Sr3MgSe4 (P4/mmm)

Sr3MgSe4 was built from Sr3CaS4 (P4/mmm) by replacing Ca by Mg, then replacing S by Se.

Method
We optimised the atoms and lattice with plane-wave r2SCAN in VASP, keeping the symmetry. We then ran the hybrid HSE06 (VASP) on the result. For comparison we relaxed it with PBEsol (VASP).

Computing times, on virtual CPUs of a shared Intel Xeon server
Method | k-points | One run
r2SCAN (VASP) | 6×6×2 | not given
r2SCAN (GPAW) | 6×6×2 | 6.6 min on 2 CPUs
PBEsol (VASP) | 6×6×2 | not given
SCAN+rVV10 (VASP) | 6×6×2 | not given
GLLB-SC (GPAW) | 6×6×2 | 1.8 min on 2 CPUs
HSE06 (VASP) | 4×4×1 | not given
DD-r2SCANH (VASP) | 4×4×1 | not given
One run is the wall time to compute the 8-atom cell from scratch, at fixed geometry with those k-points, plus any analysis of its bands, orbitals and charges, which differs between methods. One run of DD-r2SCANH (VASP) leaves out the run for its permittivity.

A machine-learned potential finds that this structure, once disturbed, distorts and gains at least 16 meV per atom. A review of the runs doubts the harmonic-mean electron mass from r2SCAN (VASP) and SCAN+rVV10 (VASP), as the result may have an error that comes from the set-up or the analysis.

Structure
The crystal is tetragonal (P4/mmm). Its primitive cell in fractional coordinates:
a, b, c = 4.352, 4.352, 12.114 Å; α, β, γ = 90°, 90°, 90°
Se 0.5 0.5 0
Se 0.5 0.5 0.5
Se 0 0 0.2671
Se 0 0 0.7329
Mg 0 0 0.5
Sr 0 0 0
Sr 0.5 0.5 0.258
Sr 0.5 0.5 0.742

Sr has 6 Se at 2.93 to 3.24 Å; Mg has 6 Se at 2.82 to 3.08 Å.

Stability
At 0 K, PBEsol finds it unstable, with imaginary vibration at the zone centre (down to 95i cm⁻¹).

Properties
Property | Method and value
Band gap (eV) | r2SCAN gives 2.49, HSE06 gives 2.73, PBEsol gives 1.86
Formation energy (eV/atom) | r2SCAN gives −2.057, PBEsol gives −1.791
Volume per atom (Å³) | r2SCAN gives 28.68, PBEsol gives 27.80
Bulk modulus (GPa) | PBEsol gives 48
Harmonic-mean electron mass (m_e) | r2SCAN gives 0.307, PBEsol gives 0.202
Harmonic-mean hole mass (m_e) | r2SCAN gives 0.50, PBEsol gives 0.41

In r2SCAN the gap is direct; the valence edge is mainly Se p; the conduction edge is mainly Sr d. In GPAW, r2SCAN gives a harmonic-mean electron mass of 0.425 m_e. GLLB-SC in the program GPAW disagrees on the band gap, giving 4.12 eV.